Relaxed structures: Sr2HfTiO6

A uniaxial stress strained Sr2HfTiO6 along [100]. Positive strain is tensile. Indices refer to the conventional cell of the ordered crystal (P4/mmm). On the cubic axes of the simpler crystal in which Ti and Hf aren't told apart, [100] is of the type <110>. The atoms and the rest of the lattice relaxed, so that the only stress is the imposed one.

Sr2HfTiO6 (P4/mmm), -1% uniaxial strain along [100], relaxed in r2SCAN (VASP):
{"group": "Pmmm", "cell": {"a": 4.038, "b": 5.603, "c": 5.679}, "sites": [["Hf", "1b", 0.5, 0, 0], ["O", "1a", 0, 0, 0], ["O", "1g", 0, 0.5, 0.5], ["O", "4v", 0.5, 0.2563, 0.2566], ["Sr", "1c", 0, 0, 0.5], ["Sr", "1e", 0, 0.5, 0], ["Ti", "1h", 0.5, 0.5, 0.5]]}

Sr2HfTiO6 (P4/mmm), -0.5% uniaxial strain along [100], relaxed in r2SCAN (VASP):
{"group": "Pmmm", "cell": {"a": 4.034, "b": 5.632, "c": 5.669}, "sites": [["Hf", "1b", 0.5, 0, 0], ["O", "1a", 0, 0, 0], ["O", "1g", 0, 0.5, 0.5], ["O", "4v", 0.5, 0.2564, 0.2565], ["Sr", "1c", 0, 0, 0.5], ["Sr", "1e", 0, 0.5, 0], ["Ti", "1h", 0.5, 0.5, 0.5]]}

Sr2HfTiO6 (P4/mmm), -0.5% uniaxial strain along [100], relaxed in PBEsol (Quantum ESPRESSO):
{"group": "Pmmm", "cell": {"a": 4.027, "b": 5.615, "c": 5.654}, "sites": [["Hf", "1b", 0.5, 0, 0], ["O", "1a", 0, 0, 0], ["O", "1g", 0, 0.5, 0.5], ["O", "4v", 0.5, 0.257, 0.2572], ["Sr", "1c", 0, 0, 0.5], ["Sr", "1e", 0, 0.5, 0], ["Ti", "1h", 0.5, 0.5, 0.5]]}

Sr2HfTiO6 (P4/mmm), +0.5% uniaxial strain along [100], relaxed in r2SCAN (VASP):
{"group": "Pmmm", "cell": {"a": 4.027, "b": 5.651, "c": 5.688}, "sites": [["Hf", "1b", 0.5, 0, 0], ["O", "1a", 0, 0, 0], ["O", "1g", 0, 0.5, 0.5], ["O", "4v", 0.5, 0.2563, 0.2564], ["Sr", "1c", 0, 0, 0.5], ["Sr", "1e", 0, 0.5, 0], ["Ti", "1h", 0.5, 0.5, 0.5]]}

Sr2HfTiO6 (P4/mmm), +0.5% uniaxial strain along [100], relaxed in PBEsol (Quantum ESPRESSO):
{"group": "Pmmm", "cell": {"a": 4.02, "b": 5.633, "c": 5.672}, "sites": [["Hf", "1b", 0.5, 0, 0], ["O", "1a", 0, 0, 0], ["O", "1g", 0, 0.5, 0.5], ["O", "4v", 0.5, 0.257, 0.2571], ["Sr", "1c", 0, 0, 0.5], ["Sr", "1e", 0, 0.5, 0], ["Ti", "1h", 0.5, 0.5, 0.5]]}

Sr2HfTiO6 (P4/mmm), +1% uniaxial strain along [100], relaxed in r2SCAN (VASP):
{"group": "Pmmm", "cell": {"a": 4.024, "b": 5.642, "c": 5.716}, "sites": [["Hf", "1b", 0.5, 0, 0], ["O", "1a", 0, 0, 0], ["O", "1g", 0, 0.5, 0.5], ["O", "4v", 0.5, 0.2562, 0.2565], ["Sr", "1c", 0, 0, 0.5], ["Sr", "1e", 0, 0.5, 0], ["Ti", "1h", 0.5, 0.5, 0.5]]}

Sr2HfTiO6 (P4/mmm), +1% uniaxial strain along [100], other dimensions held, relaxed in r2SCAN (VASP):
{"group": "Pmmm", "cell": {"a": 4.031, "b": 5.66, "c": 5.716}, "sites": [["Hf", "1b", 0.5, 0, 0], ["O", "1a", 0, 0, 0], ["O", "1g", 0, 0.5, 0.5], ["O", "4v", 0.5, 0.2562, 0.2564], ["Sr", "1c", 0, 0, 0.5], ["Sr", "1e", 0, 0.5, 0], ["Ti", "1h", 0.5, 0.5, 0.5]]}

Sr2HfTiO6 (P4/mmm), +1% uniaxial strain along [100], other dimensions held, relaxed in PBEsol (Quantum ESPRESSO):
{"group": "Pmmm", "cell": {"a": 4.023, "b": 5.644, "c": 5.7}, "sites": [["Hf", "1b", 0.5, 0, 0], ["O", "1a", 0, 0, 0], ["O", "1g", 0, 0.5, 0.5], ["O", "4v", 0.5, 0.2569, 0.2571], ["Sr", "1c", 0, 0, 0.5], ["Sr", "1e", 0, 0.5, 0], ["Ti", "1h", 0.5, 0.5, 0.5]]}
